Relaxed structures: Tl2TiF6

Films of Tl2TiF6 with (11-20) faces were cut to different thicknesses. Each has the bulk's composition, and bare surfaces. Indices refer to the conventional cell of the ordered crystal (P-3m1). The in-plane lattice was held at the bulk's, and all atoms relaxed.

Tl2TiF6 (P-3m1), relaxed in PBEsol (GPAW):
{"group": "P-3m1", "cell": {"a": 5.872, "c": 4.778}, "sites": [["F", "6i", 0.1532, 0.3064, 0.2207], ["Ti", "1a", 0, 0, 0], ["Tl", "2d", "1/3", "2/3", 0.6897]]}

Tl2TiF6 (P-3m1), relaxed in PBEsol+U (SIESTA):
{"group": "P-3m1", "cell": {"a": 5.9, "c": 4.742}, "sites": [["F", "6i", 0.154, 0.3079, 0.2228], ["Ti", "1a", 0, 0, 0], ["Tl", "2d", "1/3", "2/3", 0.6993]]}

The (11-20) surface of Tl2TiF6 (P-3m1), 5.9 Å film, relaxed in PBEsol (GPAW):
18
Lattice="4.7763 0 0 0 10.1713 0 0 0 18.6359" pbc="T T F"
F 1.045 4.24 6.778
F 3.732 5.932 6.778
Tl 1.517 1.843 7.882
Tl 3.259 8.328 7.882
Ti 0 5.086 8.006
F 3.674 3.544 8.15
F 1.102 6.627 8.15
F 3.758 0.817 9.192
F 1.018 9.354 9.192
F 1.018 4.269 9.444
F 3.758 5.903 9.444
F 1.102 1.541 10.486
F 3.674 8.63 10.486
Ti 0 0 10.63
Tl 3.259 3.243 10.754
Tl 1.517 6.929 10.754
F 3.732 0.846 11.858
F 1.045 9.325 11.858

The (11-20) surface of Tl2TiF6 (P-3m1), 5.9 Å film, relaxed in PBEsol+U (SIESTA):
18
Lattice="4.7449 0 0 0 10.2184 0 0 0 18.6359" pbc="T T F"
F 1.086 4.298 6.801
F 3.659 5.921 6.801
Tl 1.458 1.856 7.86
Tl 3.287 8.363 7.86
Ti 0 5.109 8.035
F 3.7 3.504 8.166
F 1.045 6.714 8.166
F 3.702 0.783 9.155
F 1.043 9.435 9.155
F 1.043 4.326 9.481
F 3.702 5.893 9.481
F 1.045 1.605 10.47
F 3.7 8.613 10.47
Ti 0 0 10.601
Tl 3.287 3.254 10.776
Tl 1.458 6.965 10.776
F 3.659 0.812 11.835
F 1.086 9.407 11.835

The (11-20) surface of Tl2TiF6 (P-3m1), 8.8 Å film, relaxed in PBEsol (GPAW):
27
Lattice="4.7763 0 0 0 10.1713 0 0 0 21.5749" pbc="T T F"
F 1.072 4.231 6.539
F 3.704 5.94 6.539
Ti 0 5.086 7.719
F 3.716 3.533 7.902
F 1.061 6.638 7.902
Tl 1.604 1.975 8.032
Tl 3.173 8.197 8.032
F 1.028 4.289 9.2
F 3.748 5.882 9.2
F 3.748 0.801 9.434
F 1.029 9.37 9.434
Ti 0 0 10.787
F 1.091 1.546 10.787
Tl 3.519 3.57 10.787
Tl 1.257 6.601 10.787
F 3.686 8.625 10.787
F 3.748 0.801 12.141
F 1.029 9.37 12.141
F 1.028 4.289 12.375
F 3.748 5.882 12.375
Tl 1.604 1.975 13.543
Tl 3.173 8.197 13.543
F 3.716 3.533 13.673
F 1.061 6.638 13.673
Ti 0 5.086 13.856
F 1.072 4.231 15.036
F 3.704 5.94 15.036

The (11-20) surface of Tl2TiF6 (P-3m1), 8.8 Å film, relaxed in PBEsol+U (SIESTA):
27
Lattice="4.7449 0 0 0 10.2184 0 0 0 21.5749" pbc="T T F"
F 1.103 4.276 6.562
F 3.642 5.943 6.562
Ti 0 5.109 7.755
F 3.725 3.504 7.922
F 1.02 6.715 7.922
Tl 1.528 1.977 8.014
Tl 3.217 8.242 8.014
F 1.05 4.328 9.229
F 3.695 5.89 9.229
F 3.708 0.798 9.42
F 1.037 9.421 9.42
Ti 0 0 10.787
F 1.085 1.568 10.787
Tl 3.47 3.556 10.787
Tl 1.274 6.663 10.787
F 3.66 8.65 10.787
F 3.708 0.798 12.155
F 1.037 9.421 12.155
F 1.05 4.328 12.346
F 3.695 5.89 12.346
Tl 1.528 1.977 13.561
Tl 3.217 8.242 13.561
F 3.725 3.504 13.653
F 1.02 6.715 13.653
Ti 0 5.109 13.82
F 1.103 4.276 15.013
F 3.642 5.943 15.013

The (11-20) surface of Tl2TiF6 (P-3m1), 11.8 Å film, relaxed in PBEsol (GPAW):
36
Lattice="4.7763 0 0 0 10.1713 0 0 0 24.514" pbc="T T F"
F 1.072 4.26 6.635
F 3.705 5.911 6.635
Ti 0 5.086 7.85
Tl 1.598 1.98 7.944
Tl 3.178 8.191 7.944
F 3.728 3.518 8.014
F 1.048 6.653 8.014
F 3.731 0.792 9.3
F 1.046 4.295 9.295
F 3.731 5.876 9.295
F 1.045 9.38 9.3
Ti 0 0 10.638
F 1.072 1.55 10.643
F 3.704 8.621 10.643
Tl 3.397 3.491 10.862
Tl 1.379 6.68 10.862
F 3.741 0.785 12.008
F 1.036 9.386 12.008
F 1.036 4.301 12.506
F 3.741 5.871 12.506
Tl 1.379 1.595 13.652
Tl 3.397 8.577 13.652
F 3.704 3.535 13.871
Ti 0 5.086 13.876
F 1.072 6.636 13.871
F 3.731 0.79 15.219
F 1.045 4.294 15.214
F 3.731 5.877 15.214
F 1.046 9.381 15.219
F 1.048 1.567 16.5
F 3.728 8.604 16.5
Tl 3.178 3.106 16.57
Tl 1.598 7.066 16.57
Ti 0 0 16.664
F 3.705 0.825 17.879
F 1.072 9.346 17.879

The (11-20) surface of Tl2TiF6 (P-3m1), 11.8 Å film, relaxed in PBEsol+U (SIESTA):
36
Lattice="4.7449 0 0 0 10.2184 0 0 0 24.514" pbc="T T F"
F 1.098 4.302 6.65
F 3.647 5.917 6.65
Tl 1.525 1.976 7.93
Ti 0 5.109 7.874
Tl 3.22 8.243 7.93
F 3.729 3.498 8.028
F 1.016 6.72 8.028
F 3.694 0.787 9.274
F 1.059 4.328 9.324
F 3.686 5.89 9.324
F 1.051 9.431 9.274
Ti 0 0 10.631
F 1.065 1.574 10.633
F 3.68 8.645 10.633
Tl 3.392 3.493 10.861
Tl 1.353 6.726 10.861
F 3.697 0.785 12.006
F 1.047 9.434 12.006
F 1.047 4.324 12.508
F 3.697 5.894 12.508
Tl 1.353 1.616 13.653
Tl 3.392 8.602 13.653
F 3.68 3.536 13.881
Ti 0 5.109 13.883
F 1.065 6.683 13.881
F 3.686 0.781 15.19
F 1.051 4.322 15.24
F 3.694 5.897 15.24
F 1.059 9.437 15.19
F 1.016 1.611 16.486
F 3.729 8.608 16.486
Ti 0 0 16.64
Tl 3.22 3.134 16.584
Tl 1.525 7.085 16.584
F 3.647 0.808 17.864
F 1.098 9.411 17.864
